Crystal record: CaCoTlIn3 (Pmma)

The starting structure is that of CaIrIn4 (Pmma), with Ir replaced by Co, and the In on one of its sites replaced by Tl.

VASP relaxed the atoms and the lattice in PBE, with PBE PAW potentials (Ca_pv, Co, In_d, Tl_d), a 520 eV cutoff, Gaussian smearing of 0.1 eV and 3×6×4 k-points along the computed cell's own vectors. The spins are collinear and spin–orbit coupling is left out, so no moment has an orbital part. An atom's moment is the part within a sphere round it, so the atoms' moments needn't add up to the cell's.

Computing times, on virtual CPUs of a shared server
Method | k-points | Work | Runs | Total CPU time
PBE (VASP) | 3×6×4 | 1 cell of 12 atoms, relaxed | 7 | 10 h
A total includes any relaxation, mostly from another method's geometry, and further runs for band edges, spin states, other properties or references, whose cells and meshes can differ.

The PBE formation energy is against the pure elements, each relaxed by the same method, and has no fitted corrections. In a test on known compounds, such values lay typically 0.05 eV per atom from measured enthalpies, and over 0.18 in one case of ten. It doesn't show whether the crystal is stable against other compounds.

The crystal is orthorhombic, Pmma (No. 51), with a = 8.775 Å, b = 4.255 Å, c = 7.538 Å. These and the sites are of the conventional cell, and the computed one has 12 atoms.

Element | Site | Position | Spin moment in PBE (μB)
Ca | 2e | 1/4, 0, 0.4003 | 0.00
Co | 2e | 3/4, 0, 0.1884 | 0.00
In | 4j | 0.0734, 1/2, 0.6837 | 0.00
In | 2f | 1/4, 1/2, 0.0643 | 0.00
Tl | 2a | 0, 0, 0 | 0.00

Property | Method and value
Net spin moment of the 12-atom cell | PBE gives 0.00 μB
Formation energy | PBE gives −0.112 eV/atom
Volume | PBE gives 23.45 Å³ per atom

In PBE the state given has no atom with a moment of 0.1 μB or more, and no gap or one of under 0.1 eV. Its spins started with sizes of 2.5 μB on Co. The crystal was first relaxed from a start with parallel spins, and two other patterns of signs were then tried at that geometry. Both ended with much the same moments as the first. An order that wasn't tried may lie lower. The relaxation kept the symmetry of the atoms and their starting spins. Any distortions of under 0.02 Å were then averaged out.